Relaxed structures: PbH3Br

Hydrostatic pressure was applied to PbH3Br. The atoms and the lattice relaxed at each pressure.

PbH3Br (Cmc21), relaxed in LDA (Quantum ESPRESSO):
{"group": "Cmc2_1", "cell": {"a": 7.218, "b": 5.609, "c": 8.405}, "sites": [["Br", "4a", 0, 0.1435, 0.2062], ["H", "4a", 0, 0.2747, 0.8134], ["H", "8b", 0.2103, 0.3886, 0.5334], ["Pb", "4a", 0, 0.492, 0.4533]]}

PbH3Br (Cmc21), at 2.5 GPa, relaxed in HSE06+D3 (VASP):
{"group": "Cmc2_1", "cell": {"a": 7.179, "b": 5.604, "c": 8.423}, "sites": [["Br", "4a", 0, 0.1449, 0.2095], ["H", "4a", 0, 0.2794, 0.8167], ["H", "8b", 0.2075, 0.3865, 0.5306], ["Pb", "4a", 0, 0.489, 0.4522]]}

PbH3Br (Cmc21), at 2.5 GPa, relaxed in rVV10 (our DFT code):
{"group": "Cmc2_1", "cell": {"a": 7.079, "b": 5.619, "c": 8.445}, "sites": [["Br", "4a", 0, 0.131, 0.2097], ["H", "4a", 0, 0.2798, 0.8101], ["H", "8b", 0.2154, 0.3875, 0.5338], ["Pb", "4a", 0, 0.4891, 0.4523]]}

PbH3Br (Cmc21), at 2.5 GPa, relaxed in r2SCAN+D3(BJ) (our DFT code):
{"group": "Cmc2_1", "cell": {"a": 7.109, "b": 5.583, "c": 8.397}, "sites": [["Br", "4a", 0, 0.1391, 0.2094], ["H", "4a", 0, 0.281, 0.8139], ["H", "8b", 0.2105, 0.3853, 0.5318], ["Pb", "4a", 0, 0.4886, 0.4527]]}

PbH3Br (Cmc21), at 2.5 GPa, relaxed in LDA (Quantum ESPRESSO):
{"group": "Cmc2_1", "cell": {"a": 6.901, "b": 5.452, "c": 8.169}, "sites": [["Br", "4a", 0, 0.1279, 0.2073], ["H", "4a", 0, 0.2764, 0.8056], ["H", "8b", 0.2195, 0.3861, 0.537], ["Pb", "4a", 0, 0.4887, 0.4527]]}

PbH3Br (Cmc21), at 5 GPa, relaxed in HSE06+D3 (VASP):
{"group": "Cmc2_1", "cell": {"a": 6.897, "b": 5.485, "c": 8.213}, "sites": [["Br", "4a", 0, 0.1332, 0.211], ["H", "4a", 0, 0.28, 0.8097], ["H", "8b", 0.2155, 0.3868, 0.5335], ["Pb", "4a", 0, 0.4891, 0.4521]]}

PbH3Br (Cmc21), at 5 GPa, relaxed in rVV10 (our DFT code):
{"group": "Cmc2_1", "cell": {"a": 6.851, "b": 5.526, "c": 8.254}, "sites": [["Br", "4a", 0, 0.122, 0.212], ["H", "4a", 0, 0.2822, 0.8039], ["H", "8b", 0.2221, 0.3872, 0.5357], ["Pb", "4a", 0, 0.4886, 0.4524]]}

PbH3Br (Cmc21), at 5 GPa, relaxed in r2SCAN+D3(BJ) (our DFT code):
{"group": "Cmc2_1", "cell": {"a": 6.848, "b": 5.476, "c": 8.213}, "sites": [["Br", "4a", 0, 0.129, 0.2115], ["H", "4a", 0, 0.2816, 0.8077], ["H", "8b", 0.2179, 0.3853, 0.534], ["Pb", "4a", 0, 0.4886, 0.4524]]}

PbH3Br (Cmc21), at 5 GPa, relaxed in LDA (Quantum ESPRESSO):
{"group": "Cmc2_1", "cell": {"a": 6.716, "b": 5.365, "c": 7.996}, "sites": [["Br", "4a", 0, 0.1187, 0.209], ["H", "4a", 0, 0.2795, 0.7999], ["H", "8b", 0.2252, 0.384, 0.539], ["Pb", "4a", 0, 0.4868, 0.4528]]}

PbH3Br (Cmc21), at 7.5 GPa, relaxed in HSE06+D3 (VASP):
{"group": "Cmc2_1", "cell": {"a": 6.694, "b": 5.416, "c": 8.062}, "sites": [["Br", "4a", 0, 0.1265, 0.2137], ["H", "4a", 0, 0.2803, 0.804], ["H", "8b", 0.2215, 0.3884, 0.535], ["Pb", "4a", 0, 0.4911, 0.4519]]}

PbH3Br (Cmc21), at 7.5 GPa, relaxed in rVV10 (our DFT code):
{"group": "Cmc2_1", "cell": {"a": 6.687, "b": 5.459, "c": 8.107}, "sites": [["Br", "4a", 0, 0.1155, 0.2146], ["H", "4a", 0, 0.2851, 0.7987], ["H", "8b", 0.2273, 0.3867, 0.5368], ["Pb", "4a", 0, 0.4885, 0.4528]]}

PbH3Br (Cmc21), at 7.5 GPa, relaxed in r2SCAN+D3(BJ) (our DFT code):
{"group": "Cmc2_1", "cell": {"a": 6.66, "b": 5.407, "c": 8.069}, "sites": [["Br", "4a", 0, 0.1221, 0.2142], ["H", "4a", 0, 0.2828, 0.8024], ["H", "8b", 0.2236, 0.3859, 0.5354], ["Pb", "4a", 0, 0.4894, 0.4523]]}

PbH3Br (Cmc21), at 7.5 GPa, relaxed in LDA (Quantum ESPRESSO):
{"group": "Cmc2_1", "cell": {"a": 6.579, "b": 5.304, "c": 7.854}, "sites": [["Br", "4a", 0, 0.1118, 0.2111], ["H", "4a", 0, 0.283, 0.7951], ["H", "8b", 0.2295, 0.3819, 0.5401], ["Pb", "4a", 0, 0.4856, 0.4533]]}
